Cubic YHfInGa from first principles

This crystal was derived from YScInGa (F-43m) by replacing Sc by Hf.

Structure relaxed by r2SCAN in our DFT code. Also run on that structure: PBEsol+SOC (VASP). Relaxed separately: PBEsol (our DFT code) and the machine-learned potential MACE-MPA-0.

Computing times, on virtual CPUs of a shared AMD EPYC server
Method | k-points | One run
r2SCAN (our DFT code) | 9×9×9 | 28 s on 1 CPU
r2SCAN (VASP) | 9×9×9 | not given
PBEsol (our DFT code) | 9×9×9 | 18 s on 1 CPU
PBEsol+SOC (VASP) | 9×9×9 | not given
r2SCAN+D3(BJ) (our DFT code) | 9×9×9 | 16 s on 1 CPU
HSE06 (our DFT code) | 7×7×7 | 33 s on 4 CPUs
MACE-MPA-0 | n/a | under 1 s on 1 CPU
One run is the wall time to compute the 4-atom cell from scratch, at fixed geometry with those k-points, plus any analysis of its bands, orbitals and charges, which differs between methods.

A machine-learned potential finds that this structure, once disturbed, distorts and gains at least 32 meV per atom. The Fermi velocity is from interpolated bands, which at times puts it 10 to 20% too low. The density of states is a broadened average over interpolated bands, and can be 20% or more from the value at the Fermi level itself.

Property | r2SCAN | PBEsol | PBEsol+SOC | MACE-MPA-0
Formation energy (eV/atom) | −0.309 | −0.303 | n/a | −0.266
Volume per atom (Å³) | 22.20 | 21.56 | n/a | 22.82
Density of states at E_F (states/eV per atom) | 0.90 | 0.98 | 1.00 | n/a
Highest phonon at Γ (cm⁻¹) | n/a | 172 | n/a | 133
Mean Fermi velocity (10⁵ m/s) | 4.0 | 3.6 | n/a | n/a

It has no band gap in r2SCAN, and the states at the Fermi level are mainly Hf d and Y d. It has none in HSE06 either.

At 0 K, PBEsol finds it unstable against strain, though SOGGA in the program VASP finds no imaginary vibration at the zone centre.

The crystal is cubic (F-43m). Its primitive cell in fractional coordinates:
a, b, c = 5.008, 5.008, 5.008 Å; α, β, γ = 60°, 60°, 60°
Hf 0.5 0.5 0.5
Ga 0.25 0.25 0.25
Y 0 0 0
In 0.75 0.75 0.75